Relaxed structures: PtNiGe2

Superlattices of PtNiGe2 and PtPdGe2 were built with (100) interfaces. Each has n planes of Ni and then n of Pd, and n was varied. Indices refer to the conventional cell of the ordered crystal (Pmn21). Each stands free: its atoms and lattice relaxed, so the two kinds of layer share one in-plane lattice. The two pure crystals are given unstrained, in the same structure.

PtPdGe2 (Pmn21), relaxed in PBE (GPAW):
{"group": "Pmn2_1", "cell": {"a": 3.696, "b": 5.801, "c": 6.238}, "sites": [["Ge", "2a", 0, 0.4344, 0.0847], ["Ge", "2a", 0, 0.9402, 0.4148], ["Pd", "2a", 0, 0.2527, 0.6922], ["Pt", "2a", 0, 0.7508, 0.8083]]}
